Hexagonal Mn2BiP2 from first principles

This crystal was modelled from Cr2SbP2 (P63/mmc; itself made from Ni2SbTe2 by substitution) by replacing Cr by Mn, then replacing Sb by Bi.

How was it computed?
VASP relaxed the cell in rev-vdW-DF2, with PBE PAW potentials (P, Mn_pv, Bi_d), a 500 eV cutoff, Gaussian smearing of 0.1 eV.

Computing times, on virtual CPUs of a shared server
Method | k-points | One run
rev-vdW-DF2 (VASP) | 12×12×2 | 3.7 min on 12 CPUs
One run is the wall time to compute the 10-atom cell from scratch, at fixed geometry with those k-points, plus any analysis of its bands, orbitals and charges, which differs between methods.

A machine-learned potential finds that this structure, once disturbed, distorts and gains at least 144 meV per atom. The density of states is a broadened average over interpolated bands, and can be 20% or more from the value at the Fermi level itself. The formation energy's elemental references include antiferromagnetic fcc Mn and orthorhombic P. The spins were started parallel, and another order may lie lower.

What does the calculation predict?
Method | Formation energy (eV/atom) | Spin moment per atom (μB) | Volume per atom (Å³) | Density of states at E_F (states/eV per atom)
rev-vdW-DF2 | 0.108 | 0.89 | 16.93 | 0.76

It has no band gap in rev-vdW-DF2, and the states at the Fermi level are mainly Mn d.

What is known of its stability?
In rev-vdW-DF2 it is unstable against its elements.

Where are the atoms?
The crystal is hexagonal (P63/mmc). Its primitive cell in extended XYZ format, in Å:
10
Lattice="3.259 0 0 -1.6295 2.8224 0 0 0 18.4059" pbc="T T T"
P 0 1.882 10.317
P 1.629 0.941 1.114
P 1.629 0.941 8.089
P 0 1.882 17.292
Mn 0 0 2.4
Mn 0 0 11.603
Mn 0 0 16.006
Mn 0 0 6.803
Bi 0 1.882 4.601
Bi 1.629 0.941 13.804